Relaxed structures: WMoSSe3

Hydrostatic pressure was applied to WMoSSe3. The atoms and the lattice relaxed at each pressure.

WMoSSe3 (P21/m), relaxed in vdW-DF2 (SIESTA):
{"group": "P2_1/m", "cell": {"a": 5.927, "b": 3.427, "c": 13.592, "beta": 90.78}, "sites": [["Mo", "2e", 0.0695, 0.25, 0.7458], ["S", "2e", 0.0959, 0.25, 0.3677], ["Se", "2e", 0.0874, 0.25, 0.1251], ["Se", "2e", 0.4042, 0.25, 0.6182], ["Se", "2e", 0.4135, 0.25, 0.8706], ["W", "2e", 0.4181, 0.25, 0.2554]]}

WMoSSe3 (P21/m), at 0.5 GPa, relaxed in r2SCAN+D3(BJ) (VASP):
{"group": "P2_1/m", "cell": {"a": 5.649, "b": 3.264, "c": 12.818, "beta": 90.42}, "sites": [["Mo", "2e", 0.0745, 0.25, 0.7463], ["S", "2e", 0.0897, 0.25, 0.3722], ["Se", "2e", 0.0853, 0.25, 0.1216], ["Se", "2e", 0.4092, 0.25, 0.6156], ["Se", "2e", 0.4143, 0.25, 0.8754], ["W", "2e", 0.4164, 0.25, 0.2544]]}

WMoSSe3 (P21/m), at 0.5 GPa, relaxed in rev-vdW-DF2 (VASP):
{"group": "P2_1/m", "cell": {"a": 5.65, "b": 3.265, "c": 12.834, "beta": 90.46}, "sites": [["Mo", "2e", 0.0742, 0.25, 0.7463], ["S", "2e", 0.0901, 0.25, 0.3731], ["Se", "2e", 0.0852, 0.25, 0.1201], ["Se", "2e", 0.408, 0.25, 0.6141], ["Se", "2e", 0.4138, 0.25, 0.8771], ["W", "2e", 0.417, 0.25, 0.2543]]}

WMoSSe3 (P21/m), at 0.5 GPa, relaxed in vdW-DF2 (SIESTA):
{"group": "P2_1/m", "cell": {"a": 5.915, "b": 3.42, "c": 13.444, "beta": 90.81}, "sites": [["Mo", "2e", 0.0704, 0.25, 0.7457], ["S", "2e", 0.0951, 0.25, 0.3691], ["Se", "2e", 0.0864, 0.25, 0.1238], ["Se", "2e", 0.4048, 0.25, 0.6168], ["Se", "2e", 0.4145, 0.25, 0.872], ["W", "2e", 0.4173, 0.25, 0.2554]]}

WMoSSe3 (P21/m), at 1 GPa, relaxed in r2SCAN+D3(BJ) (VASP):
{"group": "P2_1/m", "cell": {"a": 5.64, "b": 3.259, "c": 12.729, "beta": 90.41}, "sites": [["Mo", "2e", 0.0747, 0.25, 0.7462], ["S", "2e", 0.0894, 0.25, 0.3731], ["Se", "2e", 0.0851, 0.25, 0.1207], ["Se", "2e", 0.4093, 0.25, 0.6147], ["Se", "2e", 0.4144, 0.25, 0.8763], ["W", "2e", 0.4163, 0.25, 0.2544]]}

WMoSSe3 (P21/m), at 1 GPa, relaxed in rev-vdW-DF2 (VASP):
{"group": "P2_1/m", "cell": {"a": 5.641, "b": 3.26, "c": 12.74, "beta": 90.46}, "sites": [["Mo", "2e", 0.0745, 0.25, 0.7462], ["S", "2e", 0.0897, 0.25, 0.3741], ["Se", "2e", 0.0849, 0.25, 0.1191], ["Se", "2e", 0.4082, 0.25, 0.6131], ["Se", "2e", 0.414, 0.25, 0.878], ["W", "2e", 0.4168, 0.25, 0.2544]]}

WMoSSe3 (P21/m), at 1 GPa, relaxed in vdW-DF2 (SIESTA):
{"group": "P2_1/m", "cell": {"a": 5.904, "b": 3.413, "c": 13.327, "beta": 90.78}, "sites": [["Mo", "2e", 0.0697, 0.25, 0.7457], ["S", "2e", 0.0955, 0.25, 0.3703], ["Se", "2e", 0.0872, 0.25, 0.1227], ["Se", "2e", 0.4041, 0.25, 0.6157], ["Se", "2e", 0.4136, 0.25, 0.8731], ["W", "2e", 0.4179, 0.25, 0.2555]]}

WMoSSe3 (P21/m), at 1.5 GPa, relaxed in r2SCAN+D3(BJ) (VASP):
{"group": "P2_1/m", "cell": {"a": 5.632, "b": 3.254, "c": 12.652, "beta": 90.4}, "sites": [["Mo", "2e", 0.0747, 0.25, 0.7462], ["S", "2e", 0.0893, 0.25, 0.374], ["Se", "2e", 0.0851, 0.25, 0.1199], ["Se", "2e", 0.4093, 0.25, 0.6138], ["Se", "2e", 0.4144, 0.25, 0.8771], ["W", "2e", 0.4162, 0.25, 0.2545]]}

WMoSSe3 (P21/m), at 1.5 GPa, relaxed in rev-vdW-DF2 (VASP):
{"group": "P2_1/m", "cell": {"a": 5.632, "b": 3.255, "c": 12.662, "beta": 90.44}, "sites": [["Mo", "2e", 0.0745, 0.25, 0.7462], ["S", "2e", 0.0896, 0.25, 0.375], ["Se", "2e", 0.0849, 0.25, 0.1183], ["Se", "2e", 0.4082, 0.25, 0.6123], ["Se", "2e", 0.414, 0.25, 0.8789], ["W", "2e", 0.4167, 0.25, 0.2544]]}

WMoSSe3 (P21/m), at 1.5 GPa, relaxed in vdW-DF2 (SIESTA):
{"group": "P2_1/m", "cell": {"a": 5.893, "b": 3.407, "c": 13.226, "beta": 90.73}, "sites": [["Mo", "2e", 0.0695, 0.25, 0.7457], ["S", "2e", 0.0955, 0.25, 0.3713], ["Se", "2e", 0.0876, 0.25, 0.1217], ["Se", "2e", 0.4039, 0.25, 0.6148], ["Se", "2e", 0.4131, 0.25, 0.8741], ["W", "2e", 0.4183, 0.25, 0.2554]]}
